Relaxed structures: YTaO4

In YTaO4, every Y atom was replaced by Sc or Lu. Each began in the structure of YTaO4, and the atoms and the lattice relaxed within its symmetry.

ScTaO4 (P2/c), held on the lattice of YTaO4, relaxed in PBE:
{"group": "P2/c", "cell": {"a": 5.145, "b": 5.536, "c": 5.333, "beta": 96.45}, "sites": [["O", "4g", 0.2049, 0.1132, 0.4484], ["O", "4g", 0.272, 0.3831, 0.8993], ["Sc", "2f", 0.5, 0.3267, 0.25], ["Ta", "2e", 0, 0.168, 0.75]]}
